Computed properties of In5Sn7 (I4mm)

In5Sn7 was derived from Ir5Sn7 (I4mm) by replacing Ir by In.

VASP relaxed the cell in PBE, with PBE PAW potentials (In_d, Sn_d), a 520 eV cutoff, Gaussian smearing of 0.1 eV. A copy was also relaxed with the machine-learned potential PET-MAD-S 1.6.

Computing times, on virtual CPUs of a shared server
Method | k-points | One run
PBE (VASP) | 6×6×6 | 3.8 min on 8 CPUs
LAK (VASP) | 6×6×6 | 10 min on 8 CPUs
PET-MAD-S 1.6 | n/a | under 1 s on 1 CPU
One run is the wall time to compute the 12-atom cell from scratch, at fixed geometry with those k-points, plus any analysis of its bands, orbitals and charges, which differs between methods.

An atom moved by 0.9 Å as the cell relaxed, so its bonds may not be those that it was built with. The cell's proportions changed by 45% as it relaxed. A machine-learned potential finds that this structure, once disturbed, distorts and gains at least 69 meV per atom. The density of states is a broadened average over interpolated bands, and can be 20% or more from the value at the Fermi level itself.

data_In5Sn7
_symmetry_space_group_name_H-M 'I4mm'
_symmetry_Int_Tables_number 107
_cell_length_a 8.786
_cell_length_b 8.786
_cell_length_c 9.648
_cell_angle_alpha 90
_cell_angle_beta 90
_cell_angle_gamma 90
loop_
_atom_site_label
_atom_site_fract_x
_atom_site_fract_y
_atom_site_fract_z
Sn1 0.2268 0.2268 0.0414
Sn2 0 0.5 0.036
Sn3 0 0 0.1737
In1 0 0.2587 0.7779
In2 0 0 0.4911

At 0 K, PET-MAD-S 1.6 finds a vibration that is very soft or unstable. In PBE it is unstable against its elements.

Property | Method and value
Formation energy (eV/atom) | PBE gives 0.103, PET-MAD-S 1.6 gives 0.144
Volume per atom (Å³) | PBE gives 31.03, PET-MAD-S 1.6 gives 29.50
Density of states within 0.4 eV of E_F (states/eV per atom) | PBE gives 0.52

It has no band gap in PBE, and the states at the Fermi level are mainly Sn p and In p. Local-orbital vdW-DF in the program SIESTA disagrees on the volume per atom, giving 34.79 Å³.